Relaxed structures: LiHS

In LiHS, one S atom in 8 (site 1 of 2) was replaced by P or Sb. All runs used one cell of 24 atoms, in which the atoms and the lattice relaxed.

LiHS (Pmc21), relaxed in r2SCAN (VASP):
{"group": "Pmc2_1", "cell": {"a": 6.089, "b": 3.921, "c": 7.835}, "sites": [["H", "2a", 0, 0.0065, 0.0673], ["H", "2b", 0.5, 0.125, 0.4953], ["Li", "4c", 0.25, 0.4888, 0.7523], ["S", "2a", 0, 0.0112, 0.2386], ["S", "2b", 0.5, 0.467, 0.5015]]}

LiHS (Pmc21), relaxed in PBEsol (GPAW):
{"group": "Pmc2_1", "cell": {"a": 6.153, "b": 3.877, "c": 7.749}, "sites": [["H", "2a", 0, 0.0002, 0.5623], ["H", "2b", 0.5, 0.1126, 0.4992], ["Li", "4c", 0.25, 0.4961, 0.7529], ["S", "2a", 0, 0.0043, 0.2381], ["S", "2b", 0.5, 0.4639, 0.502]]}

P substituting for S (site 1 of 2) in LiHS (Pmc21), 1 in 8, spin-polarized, relaxed in r2SCAN (VASP):
24
Lattice="-6.0148 4.0337 -0.0387 6.0148 4.0337 -0.0387 0 4.1113 -7.8755" pbc="T T T"
Li -1.498 6.16 -5.976
Li 1.498 6.16 -5.976
Li -1.478 10.168 -5.996
Li 1.478 10.168 -5.996
S 0 4.133 -5.838
S 0 8.154 -5.81
H 0 4.151 -4.493
H 0 8.149 -4.468
S -3.023 6.23 -3.996
S 3.023 6.23 -3.996
H -3.072 7.571 -3.94
H 3.072 7.571 -3.94
Li -4.529 5.909 -2.052
Li 4.529 5.909 -2.052
Li -1.485 6.138 -2.069
Li 1.485 6.138 -2.069
P 0 4.002 -1.883
S 0 8.038 -1.921
H 0 8.07 -0.578
H 0 4.088 -0.469
S -2.983 5.886 -0.095
S 2.983 5.886 -0.095
H -2.97 4.543 -0.046
H 2.97 4.543 -0.046

P substituting for S (site 1 of 2) in LiHS (Pmc21), 1 in 8, spin-polarized, relaxed in PBEsol (GPAW):
24
Lattice="-6.0692 3.9888 -0.1665 6.0692 3.9888 -0.1665 0 4.3149 -7.8783" pbc="T T T"
Li -1.469 10.196 -6.223
Li 1.469 10.196 -6.223
Li -1.522 6.223 -6.074
Li 1.522 6.223 -6.074
S 0 8.196 -5.979
S 0 4.239 -5.862
H 0 8.257 -4.617
H 0 4.361 -4.497
S -3.077 6.313 -4.123
S 3.077 6.313 -4.123
H -3.114 7.67 -4.016
H 3.114 7.67 -4.016
Li -1.492 6.117 -2.258
Li 1.492 6.117 -2.258
Li -4.571 5.906 -2.189
Li 4.571 5.906 -2.189
S 0 8.004 -2.135
P 0 4.018 -1.999
H 0 8.104 -0.775
H 0 4.293 -0.584
H -2.972 4.385 -0.348
H 2.972 4.385 -0.348
S -2.975 5.745 -0.297
S 2.975 5.745 -0.297

Sb substituting for S (site 1 of 2) in LiHS (Pmc21), 1 in 8, spin-polarized, relaxed in r2SCAN (VASP):
24
Lattice="-6.0777 4.1521 -0.0911 6.0777 4.1521 -0.0911 0 4.3273 -7.9852" pbc="T T T"
Li -1.483 10.478 -6.179
Li 1.483 10.478 -6.179
Li -1.49 6.373 -6.105
Li 1.49 6.373 -6.105
S 0 4.283 -5.989
S 0 8.424 -5.891
H 0 4.416 -4.648
H 0 8.445 -4.547
S -3.053 6.453 -4.123
S 3.053 6.453 -4.123
H -3.201 7.787 -4.099
H 3.201 7.787 -4.099
Li -4.512 5.95 -2.165
Li 4.512 5.95 -2.165
Li -1.578 6.48 -2.152
Li 1.578 6.48 -2.152
Sb 0 4.138 -2.001
S 0 8.289 -2.013
H 0 8.412 -0.676
H 0 4.423 -0.315
S -3.029 6.05 -0.166
S 3.029 6.05 -0.166
H -2.919 4.712 -0.132
H 2.919 4.712 -0.132

Sb substituting for S (site 1 of 2) in LiHS (Pmc21), 1 in 8, spin-polarized, relaxed in PBEsol (GPAW):
24
Lattice="-6.1279 4.1022 -0.1952 6.1279 4.1022 -0.1952 0 4.4766 -7.9438" pbc="T T T"
Li -1.465 10.504 -6.34
Li 1.465 10.504 -6.34
Li -1.514 6.441 -6.161
Li 1.514 6.441 -6.161
S 0 4.386 -5.985
S 0 8.46 -6.003
H 0 4.586 -4.624
H 0 8.506 -4.638
S -3.104 6.5 -4.214
S 3.104 6.5 -4.214
H -3.253 7.849 -4.115
H 3.253 7.849 -4.115
Li -4.542 5.896 -2.279
Li 4.542 5.896 -2.279
Li -1.578 6.423 -2.301
Li 1.578 6.423 -2.301
S 0 8.213 -2.181
Sb 0 4.102 -2.073
H 0 8.379 -0.825
H 0 4.545 -0.41
H -2.912 4.555 -0.349
H 2.912 4.555 -0.349
S -3.022 5.912 -0.339
S 3.022 5.912 -0.339
